Crystal record: Y4Ru2Ag (R-3m)

The starting structure is a calculated one from the Alexandria database (agm005977087).

How was it computed?
Structure relaxed by r2SCAN in our DFT code. Relaxed separately: PBEsol (our DFT code) and the machine-learned potential PET-OMat-S.

Computing times, on virtual CPUs of a shared Intel Xeon server
Method | k-points | One run
r2SCAN (our DFT code) | 9×9×9 | 76 s on 2 CPUs
r2SCAN (VASP) | 9×9×9 | not given
PBEsol (our DFT code) | 9×9×9 | 1.7 min on 1 CPU
r2SCAN+SOC (our DFT code) | 9×9×9 | 2.9 min on 2 CPUs
HSE06 (our DFT code) | 9×9×9 | 74 s on 16 CPUs
PET-OMat-S | n/a | under 1 s on 1 CPU
PBEsol+DMFT (w2dynamics) | 8×8×8 | not given
One run is the wall time to compute the 7-atom cell from scratch, at fixed geometry with those k-points, plus any analysis of its bands, orbitals and charges, which differs between methods. DMFT's k-points and times are for primitive cells, which can have fewer atoms, and one run covers its bands and all the iterations of its loop.

The density of states is a broadened average over interpolated bands, and can be 20% or more from the value at the Fermi level itself.

Where are the atoms?
Trigonal, R-3m (No. 166, hexagonal axes), with a = 4.890 Å, c = 23.423 Å
Y 6c (0, 0, 0.1295), 6c (0, 0, 0.3805)
Ru 6c (0, 0, 0.2523)
Ag 3a (0, 0, 0)

What does the calculation predict?
Formation energy (eV/atom): r2SCAN gives −0.325, PBEsol gives −0.279, PET-OMat-S gives −0.299
Volume per atom (Å³): r2SCAN gives 23.10, PBEsol gives 22.36, PET-OMat-S gives 23.40
Bulk modulus (GPa): PET-OMat-S gives 78
Density of states at E_F (states/eV per atom): r2SCAN gives 0.48, PBEsol gives 0.48

It has no band gap in r2SCAN. It has none in HSE06 either. Dynamical mean-field theory (PBEsol+DMFT in w2dynamics; U = 4.7 eV and J = 0.62 eV on Ru d) describes the paramagnet at 600 K. Such results depend on U and J. The paramagnet is a Fermi liquid. It has a mass enhancement of 1.0 and no large unscreened d moment.

What is known of its stability?
At 0 K, PET-OMat-S finds no imaginary vibration in a supercell of 56 atoms.